Computed properties of SrMgZrPt2 (I-4m2)

SrMgZrPt2 was derived from SrMgTiPt2 (I-4m2) by replacing Ti by Zr.

We optimised the atoms and lattice with plane-wave r2SCAN, keeping the symmetry. For comparison we relaxed it with the hybrid HSE06.

Computing times, on virtual CPUs of a shared AMD EPYC server
Method | k-points | One run
r2SCAN | 9×9×9 | 69 s on 1 CPU
r2SCAN+SOC | 9×9×9 | 2.3 min on 1 CPU
HSE06 | 7×7×7 | 68 s on 4 CPUs
HSE12s | 7×7×7 | 63 s on 4 CPUs
One run is the wall time to compute the 5-atom cell from scratch, at fixed geometry with those k-points, plus any analysis of its bands, orbitals and charges, which differs between methods.

The plasma energy is the unscreened one, from the bands' slopes on the Fermi surface, which was sampled on a fine grid of its own, and not on the k-mesh. It is not the plasmon's energy, which is shifted by transitions between bands. Among metals that have been measured, Drude fits to optical data mostly come within 10% of such values for simple and noble metals. They are up to about 40% lower for transition metals and their compounds, and lower still for strongly correlated ones. The mean over directions is a root mean square. Spin-orbit coupling can matter with Pt: in tests on metals with 5d elements, it lowered the plasma energy by 5% typically and 17% at most. The resistivity is only the part that phonons cause in a perfect, ordered crystal, by the Boltzmann equation with harmonic phonons and no thermal expansion. In tests, half of 74 compounds measured 1.1 to 2 times r2SCAN's value, or 1.2 to 2.1 times PBEsol's, in part from their defects. A quarter measured more, carbides often several times as much, and a few about a third less than was computed. Spin-orbit coupling is left out, and can matter with Pt: in tests with Ta, W, Re, Ir and Pt, leaving it out put the resistivity 4 to 36% low. The mean over directions is the inverse of the mean conductivity, and is near a polycrystal's value. HSE06 tends to make a metal's bands too wide and its moments too large, so a GGA is often nearer to measurement.

data_SrMgZrPt2
_symmetry_space_group_name_H-M 'I-4m2'
_symmetry_Int_Tables_number 119
_cell_length_a 4.39
_cell_length_b 4.39
_cell_length_c 11.78
_cell_angle_alpha 90
_cell_angle_beta 90
_cell_angle_gamma 90
loop_
_atom_site_label
_atom_site_fract_x
_atom_site_fract_y
_atom_site_fract_z
Mg1 0 0.5 0.25
Zr1 0.5 0 0.25
Sr1 0 0 0
Pt1 0 0 0.385

At 0 K, r2SCAN finds no imaginary vibration in a supercell of 135 atoms.

Property | Method and value
Formation energy (eV/atom) | r2SCAN gives −0.880, HSE06 gives −0.866
Volume per atom (Å³) | r2SCAN gives 22.70, HSE06 gives 22.73
Resistivity from phonons at 300 K (mean over directions), in μΩ cm | r2SCAN gives 48.6
Drude plasma energy (mean over directions), in eV | r2SCAN gives 3.25

It has no band gap in r2SCAN. It has none in HSE06 or HSE12s either.